Relaxed structures: CsKCr4As4

Hydrostatic pressure was applied to CsKCr4As4. The atoms and the lattice relaxed at each pressure.

CsKCr4As4 (C2/m), at 1 GPa, relaxed in PBE (VASP):
{"group": "C2/m", "cell": {"a": 16.673, "b": 3.781, "c": 6.667, "beta": 101.37}, "sites": [["As", "4i", 0.1454, 0.5, 0.3306], ["As", "4i", 0.1477, 0.5, 0.8178], ["Cr", "4i", 0.2432, 0, 0.3739], ["Cr", "4i", 0.2467, 0, 0.871], ["Cs", "2a", 0, 0, 0], ["K", "2c", 0, 0, 0.5]]}

CsKCr4As4 (C2/m), at 2 GPa, relaxed in PBE (VASP):
{"group": "C2/m", "cell": {"a": 16.543, "b": 3.772, "c": 6.621, "beta": 101.38}, "sites": [["As", "4i", 0.1445, 0.5, 0.3304], ["As", "4i", 0.1467, 0.5, 0.817], ["Cr", "4i", 0.243, 0, 0.3738], ["Cr", "4i", 0.2466, 0, 0.8711], ["Cs", "2a", 0, 0, 0], ["K", "2c", 0, 0, 0.5]]}

CsKCr4As4 (C2/m), at 3 GPa, relaxed in PBE (VASP):
{"group": "C2/m", "cell": {"a": 16.423, "b": 3.764, "c": 6.579, "beta": 101.4}, "sites": [["As", "4i", 0.1436, 0.5, 0.3303], ["As", "4i", 0.1459, 0.5, 0.8163], ["Cr", "4i", 0.2428, 0, 0.3738], ["Cr", "4i", 0.2465, 0, 0.871], ["Cs", "2a", 0, 0, 0], ["K", "2c", 0, 0, 0.5]]}

CsKCr4As4 (C2/m), at 4 GPa, relaxed in PBE (VASP):
{"group": "C2/m", "cell": {"a": 16.311, "b": 3.756, "c": 6.542, "beta": 101.41}, "sites": [["As", "4i", 0.1428, 0.5, 0.3301], ["As", "4i", 0.1451, 0.5, 0.8156], ["Cr", "4i", 0.2427, 0, 0.3737], ["Cr", "4i", 0.2464, 0, 0.871], ["Cs", "2a", 0, 0, 0], ["K", "2c", 0, 0, 0.5]]}
